Relaxed structures: MnFe2Pt2Ni7

A uniaxial stress strained MnFe2Pt2Ni7 along [001]. Positive strain is tensile. Indices refer to the conventional cell of the ordered crystal (Pmmm). On the tetragonal axes of the simpler crystal in which Ni and Pt aren't told apart, [001] is of the type <001>. The atoms and the rest of the lattice relaxed, so that the only stress is the imposed one.

MnFe2Pt2Ni7 (Pmmm), -1% uniaxial strain along [001], spin-polarized, relaxed in PBE (VASP):
{"group": "Pmmm", "cell": {"a": 3.661, "b": 3.677, "c": 10.783}, "sites": [["Fe", "2q", 0, 0, 0.3433], ["Mn", "1a", 0, 0, 0], ["Ni", "1d", 0.5, 0, 0.5], ["Ni", "1f", 0.5, 0.5, 0], ["Ni", "1g", 0, 0.5, 0.5], ["Ni", "2s", 0.5, 0, 0.176], ["Ni", "2t", 0.5, 0.5, 0.3432], ["Pt", "2r", 0, 0.5, 0.1739]]}

MnFe2Pt2Ni7 (Pmmm), +1% uniaxial strain along [001], spin-polarized, relaxed in PBE (VASP):
{"group": "Pmmm", "cell": {"a": 3.634, "b": 3.65, "c": 11.001}, "sites": [["Fe", "2q", 0, 0, 0.3429], ["Mn", "1a", 0, 0, 0], ["Ni", "1d", 0.5, 0, 0.5], ["Ni", "1f", 0.5, 0.5, 0], ["Ni", "1g", 0, 0.5, 0.5], ["Ni", "2s", 0.5, 0, 0.1759], ["Ni", "2t", 0.5, 0.5, 0.3429], ["Pt", "2r", 0, 0.5, 0.1736]]}

MnFe2Pt2Ni7 (Pmmm), +2% uniaxial strain along [001], spin-polarized, relaxed in PBE (VASP):
{"group": "Pmmm", "cell": {"a": 3.621, "b": 3.638, "c": 11.11}, "sites": [["Fe", "2q", 0, 0, 0.3427], ["Mn", "1a", 0, 0, 0], ["Ni", "1d", 0.5, 0, 0.5], ["Ni", "1f", 0.5, 0.5, 0], ["Ni", "1g", 0, 0.5, 0.5], ["Ni", "2s", 0.5, 0, 0.1759], ["Ni", "2t", 0.5, 0.5, 0.3428], ["Pt", "2r", 0, 0.5, 0.1735]]}

MnFe2Pt2Ni7 (Pmmm), +2% uniaxial strain along [001], other dimensions held, spin-polarized, relaxed in PBE (VASP):
{"group": "Pmmm", "cell": {"a": 3.647, "b": 3.663, "c": 11.11}, "sites": [["Fe", "2q", 0, 0, 0.3427], ["Mn", "1a", 0, 0, 0], ["Ni", "1d", 0.5, 0, 0.5], ["Ni", "1f", 0.5, 0.5, 0], ["Ni", "1g", 0, 0.5, 0.5], ["Ni", "2s", 0.5, 0, 0.1761], ["Ni", "2t", 0.5, 0.5, 0.3428], ["Pt", "2r", 0, 0.5, 0.1736]]}
